Magnetic moments of Mg12NiGeSi4 (P-62m)

The starting structure is that of Mg3FeAl9Si5 (P-62m), with Fe replaced by Ni, Al replaced by Mg, and the Si on one of its sites replaced by Ge.

Method
VASP relaxed the atoms and the lattice in PBE, with PBE PAW potentials (Mg, Si, Ni_pv, Ge_d), a 520 eV cutoff, Gaussian smearing of 0.1 eV and 4×4×4 k-points along the computed cell's own vectors. The spins are collinear and spin–orbit coupling is left out, so no moment has an orbital part. An atom's moment is the part within a sphere round it, so the atoms' moments needn't add up to the cell's.

Computing times, on virtual CPUs of a shared Intel Xeon server
Method | k-points | Work | Runs | Total CPU time
PBE (VASP) | 4×4×4 | 1 cell of 18 atoms, relaxed | 4 | 31 min
A total includes any relaxation, mostly from another method's geometry, and further runs for band edges, spin states, other properties or references, whose cells and meshes can differ.

A machine-learned potential finds that the relaxed structure, once disturbed, distorts and gains about 9 meV per atom or more. The PBE formation energy is against the pure elements, each relaxed by the same method, and has no fitted corrections. In a test on known compounds, such values lay typically 0.05 eV per atom from measured enthalpies, and over 0.18 in one case of ten. It doesn't show whether the crystal is stable against other compounds.

Results
Net spin moment of the 18-atom cell: PBE gives 0.00 μB
Formation energy: PBE gives −0.102 eV/atom
Volume: PBE gives 19.27 Å³ per atom

In PBE the state given has no atom with a moment of 0.1 μB or more, and no gap or one of under 0.1 eV. Its spins started with sizes of 1.5 μB on Ni. The crystal was relaxed from a start with parallel spins. No antiparallel start was tried, and one might keep its moments. The relaxation kept the symmetry of the atoms and their starting spins. Any distortions of under 0.02 Å were then averaged out.

Structure
The crystal is hexagonal, P-62m (No. 189), with a = 7.256 Å, c = 7.608 Å. These and the sites are of the conventional cell, and the computed one has 18 atoms.

Element | Site | Position | Spin moment in PBE (μB)
Mg | 3g | 0, 0.4026, 1/2 | 0.00
Mg | 3f | 0, 0.3870, 0 | 0.00
Mg | 6i | 0, 0.7430, 0.2331 | 0.00
Si | 4h | 1/3, 2/3, 0.2584 | 0.00
Ni | 1a | 0, 0, 0 | 0.00
Ge | 1b | 0, 0, 1/2 | 0.00